Relaxed structures: Hf2TiC3

Films of Hf2TiC3 with (010) faces were cut to different thicknesses. Each has the bulk's composition, and bare surfaces. The in-plane lattice was held at the bulk's, and all atoms relaxed.

The (010) surface of Hf2TiC3 (Immm), 4.5 Å film, relaxed in PBEsol (ABINIT):
12
Lattice="9.5693 0 0 0 3.194 0 0 0 15.2603" pbc="T T F"
C 4.785 0 6.484
Hf 3.147 1.597 6.508
Hf 6.423 1.597 6.508
C 1.525 0 6.567
C 8.044 0 6.567
Ti 0 1.597 6.705
Ti 4.785 0 8.555
C 3.26 1.597 8.693
C 6.31 1.597 8.693
Hf 1.638 0 8.753
Hf 7.931 0 8.753
C 0 1.597 8.776

The (010) surface of Hf2TiC3 (Immm), 6.8 Å film, relaxed in PBEsol (ABINIT):
18
Lattice="9.5693 0 0 0 3.194 0 0 0 17.5206" pbc="T T F"
C 1.522 0 6.498
C 4.785 0 6.523
C 8.047 0 6.498
Ti 0 1.597 6.644
Hf 3.17 1.597 6.559
Hf 6.399 1.597 6.559
Hf 1.603 0 8.76
Ti 4.785 0 8.76
Hf 7.966 0 8.76
C 0 1.597 8.76
C 3.246 1.597 8.76
C 6.323 1.597 8.76
Ti 0 1.597 10.876
C 1.522 0 11.023
C 4.785 0 10.998
C 8.047 0 11.023
Hf 3.17 1.597 10.962
Hf 6.399 1.597 10.962

The (010) surface of Hf2TiC3 (Immm), 9.0 Å film, relaxed in PBEsol (ABINIT):
24
Lattice="9.5693 0 0 0 3.194 0 0 0 19.7808" pbc="T T F"
C 1.517 0 6.489
C 4.785 0 6.475
C 8.052 0 6.489
Hf 3.168 1.597 6.548
Hf 6.402 1.597 6.548
Ti 0 1.597 6.67
C 3.245 1.597 8.737
C 6.325 1.597 8.737
Hf 1.597 0 8.789
Ti 4.785 0 8.76
Hf 7.972 0 8.789
C 0 1.597 8.791
C 1.54 0 11.044
C 4.785 0 10.99
C 8.029 0 11.044
Ti 0 1.597 11.021
Hf 3.187 1.597 10.991
Hf 6.382 1.597 10.991
Ti 4.785 0 13.111
Hf 1.617 0 13.233
Hf 7.952 0 13.233
C 0 1.597 13.306
C 3.268 1.597 13.292
C 6.302 1.597 13.292
